Relaxed structures: IrRh

In IrRh, a fraction x of the Ir atoms was replaced by Pt. Every composition used one cell of 8 atoms with 4 of these sites, and the atoms and the lattice relaxed.

IrRh (R-3m), relaxed in BEEF-vdW (VASP):
{"group": "R-3m", "cell": {"a": 2.733, "c": 13.383}, "sites": [["Ir", "3b", 0, 0, 0.5], ["Rh", "3a", 0, 0, 0]]}

IrRh (R-3m), relaxed in r2SCAN+SOC (our DFT code):
{"group": "R-3m", "cell": {"a": 2.704, "c": 13.242}, "sites": [["Ir", "3b", 0, 0, 0.5], ["Rh", "3a", 0, 0, 0]]}

IrRh (R-3m), relaxed in HSE06 (our DFT code):
{"group": "R-3m", "cell": {"a": 2.686, "c": 13.18}, "sites": [["Ir", "3b", 0, 0, 0.5], ["Rh", "3a", 0, 0, 0]]}

IrRh (R-3m), relaxed in optB88-vdW (SIESTA):
{"group": "R-3m", "cell": {"a": 2.726, "c": 13.345}, "sites": [["Ir", "3b", 0, 0, 0.5], ["Rh", "3a", 0, 0, 0]]}

Ir3PtRh4 (R-3m), relaxed in PBEsol (our DFT code):
{"group": "R-3m", "cell": {"a": 5.394, "c": 13.226}, "sites": [["Ir", "9e", 0, 0.5, 0], ["Pt", "3a", 0, 0, 0], ["Rh", "3b", 0, 0, 0.5], ["Rh", "9d", 0, 0.5, 0.5]]}

Ir3PtRh4 (R-3m), relaxed in r2SCAN+SOC (our DFT code):
{"group": "R-3m", "cell": {"a": 5.42, "c": 13.303}, "sites": [["Ir", "9e", 0, 0.5, 0], ["Pt", "3a", 0, 0, 0], ["Rh", "3b", 0, 0, 0.5], ["Rh", "9d", 0, 0.5, 0.5]]}

Ir3PtRh4 (R-3m), relaxed in HSE06 (our DFT code):
{"group": "R-3m", "cell": {"a": 5.392, "c": 13.212}, "sites": [["Ir", "9e", 0, 0.5, 0], ["Pt", "3a", 0, 0, 0], ["Rh", "3b", 0, 0, 0.5], ["Rh", "9d", 0, 0.5, 0.5]]}

IrPtRh2 (P2/m), relaxed in r2SCAN (our DFT code):
{"group": "P2/m", "cell": {"a": 4.703, "b": 2.722, "c": 4.716, "beta": 109.57}, "sites": [["Ir", "1f", 0, 0.5, 0.5], ["Pt", "1g", 0.5, 0, 0.5], ["Rh", "1a", 0, 0, 0], ["Rh", "1e", 0.5, 0.5, 0]]}

IrPtRh2 (P2/m), relaxed in PBEsol (our DFT code):
{"group": "P2/m", "cell": {"a": 4.683, "b": 2.709, "c": 4.691, "beta": 109.58}, "sites": [["Ir", "1f", 0, 0.5, 0.5], ["Pt", "1g", 0.5, 0, 0.5], ["Rh", "1a", 0, 0, 0], ["Rh", "1e", 0.5, 0.5, 0]]}

IrPtRh2 (P2/m), relaxed in BEEF-vdW (VASP):
{"group": "P2/m", "cell": {"a": 4.761, "b": 2.756, "c": 4.774, "beta": 109.55}, "sites": [["Ir", "1f", 0, 0.5, 0.5], ["Pt", "1g", 0.5, 0, 0.5], ["Rh", "1a", 0, 0, 0], ["Rh", "1e", 0.5, 0.5, 0]]}

IrPtRh2 (P2/m), relaxed in r2SCAN+SOC (our DFT code):
{"group": "P2/m", "cell": {"a": 4.706, "b": 2.723, "c": 4.716, "beta": 109.54}, "sites": [["Ir", "1f", 0, 0.5, 0.5], ["Pt", "1g", 0.5, 0, 0.5], ["Rh", "1a", 0, 0, 0], ["Rh", "1e", 0.5, 0.5, 0]]}

IrPtRh2 (P2/m), relaxed in HSE06 (our DFT code):
{"group": "P2/m", "cell": {"a": 4.678, "b": 2.712, "c": 4.682, "beta": 109.37}, "sites": [["Ir", "1e", 0.5, 0.5, 0], ["Pt", "1g", 0.5, 0, 0.5], ["Rh", "1a", 0, 0, 0], ["Rh", "1f", 0, 0.5, 0.5]]}

IrPtRh2 (P2/m), relaxed in optB88-vdW (SIESTA):
{"group": "P2/m", "cell": {"a": 4.746, "b": 2.747, "c": 4.757, "beta": 109.54}, "sites": [["Ir", "1f", 0, 0.5, 0.5], ["Pt", "1g", 0.5, 0, 0.5], ["Rh", "1a", 0, 0, 0], ["Rh", "1e", 0.5, 0.5, 0]]}

IrPt3Rh4 (R-3m), relaxed in PBEsol (our DFT code):
{"group": "R-3m", "cell": {"a": 5.432, "c": 13.281}, "sites": [["Ir", "3a", 0, 0, 0], ["Pt", "9e", 0, 0.5, 0], ["Rh", "3b", 0, 0, 0.5], ["Rh", "9d", 0, 0.5, 0.5]]}

IrPt3Rh4 (R-3m), relaxed in r2SCAN+SOC (our DFT code):
{"group": "R-3m", "cell": {"a": 5.461, "c": 13.356}, "sites": [["Ir", "3a", 0, 0, 0], ["Pt", "9e", 0, 0.5, 0], ["Rh", "3b", 0, 0, 0.5], ["Rh", "9d", 0, 0.5, 0.5]]}

IrPt3Rh4 (R-3m), relaxed in HSE06 (our DFT code):
{"group": "R-3m", "cell": {"a": 5.437, "c": 13.28}, "sites": [["Ir", "3a", 0, 0, 0], ["Pt", "9e", 0, 0.5, 0], ["Rh", "3b", 0, 0, 0.5], ["Rh", "9d", 0, 0.5, 0.5]]}

PtRh (R-3m), relaxed in optB88-vdW (SIESTA):
{"group": "R-3m", "cell": {"a": 2.768, "c": 13.509}, "sites": [["Pt", "3b", 0, 0, 0.5], ["Rh", "3a", 0, 0, 0]]}
